Relaxed structures: CuInSe2

Biaxial strain was applied to CuInSe2 in the (001) plane. Positive strain is tensile. The atoms and the rest of the lattice relaxed, so that the only stress is the imposed one.

CuInSe2 (I-42d), +2% biaxial strain in the (001) plane, relaxed in PBEsol (VASP):
{"group": "I-42d", "cell": {"a": 5.882, "c": 11.296}, "sites": [["Cu", "4a", 0, 0, 0], ["In", "4b", 0, 0, 0.5], ["Se", "8d", 0.2177, 0.25, 0.125]]}

CuInSe2 (I-42d), +3% biaxial strain in the (001) plane, relaxed in PBEsol (VASP):
{"group": "I-42d", "cell": {"a": 5.94, "c": 11.138}, "sites": [["Cu", "4a", 0, 0, 0], ["In", "4b", 0, 0, 0.5], ["Se", "8d", 0.2183, 0.25, 0.125]]}

CuInSe2 (I-42d), +3% biaxial strain in the (001) plane, other dimensions held, relaxed in PBEsol (VASP):
{"group": "I-42d", "cell": {"a": 5.94, "c": 11.608}, "sites": [["Cu", "4a", 0, 0, 0], ["In", "4b", 0, 0, 0.5], ["Se", "8d", 0.2187, 0.25, 0.125]]}
